Crystal record: MgZn3Se2STe (Cm)

This crystal was derived from CdHg3Se3Te (R3m; itself made from HgSe by substitution) by replacing 33.3% of the Se by S in an ordered pattern, then replacing Hg by Zn, then replacing Cd by Mg.

How was it computed?
Structure relaxed by HSE06 in our DFT code. Relaxed separately: r2SCAN (our DFT code) and the machine-learned potential PET-MAD-S 1.6.

Computing times, on virtual CPUs of a shared AMD EPYC server
Method | k-points | One run
HSE06 (our DFT code) | 3×3×3 | 81 s on 1 CPU
r2SCAN (our DFT code) | 5×5×5 | 1.8 min on 1 CPU
SCAN (VASP) | 5×5×5 | not given
mTASK (VASP) | 5×5×5 | not given
TPSSh (VASP) | 3×3×3 | not given
PET-MAD-S 1.6 | n/a | under 1 s on 1 CPU
One run is the wall time to compute the 8-atom cell from scratch, at fixed geometry with those k-points, plus any analysis of its bands, orbitals and charges, which differs between methods. Semilocal runs correct the energies, forces and stresses of HSE06 (our DFT code) for a coarse k-mesh, and a single run's time leaves them out.

Spin-orbit coupling is left out of the properties listed below, though the crystal holds Te. The formation energy's elemental references include the S8 molecule. The HSE06 k-mesh is coarse, which can put its gap about 0.05 eV off.

Where are the atoms?
The crystal is monoclinic (Cm). Its primitive cell in extended XYZ format, in Å:
8
Lattice="4.106 2.3858 3.3438 -4.106 2.3858 3.3438 0 -4.7628 3.3377" pbc="T T T"
S 0 -2.307 4.181
Se -2.004 1.155 4.172
Se 2.004 1.155 4.172
Mg 0 0.085 0.167
Te 0 -0.005 7.482
Zn 0 2.312 3.251
Zn -1.943 -1.184 3.325
Zn 1.943 -1.184 3.325

What does the calculation predict?
Property | HSE06 | r2SCAN | PET-MAD-S 1.6
Band gap (eV) | 2.21 | 1.76 | n/a
Formation energy (eV/atom) | −0.925 | −0.919 | −0.943
Volume per atom (Å³) | 24.52 | 24.19 | 24.19
Bulk modulus (GPa) | n/a | n/a | 55
Harmonic-mean electron mass (m_e) | n/a | 0.171 | n/a

In HSE06 the gap is direct. mTASK in the program VASP disagrees on the band gap, giving 2.96 eV. PBEsol+D3 in the program GPAW disagrees on the band gap, giving 1.12 eV.

What is known of its stability?
At 0 K, HSE06 finds no imaginary vibration at the zone centre.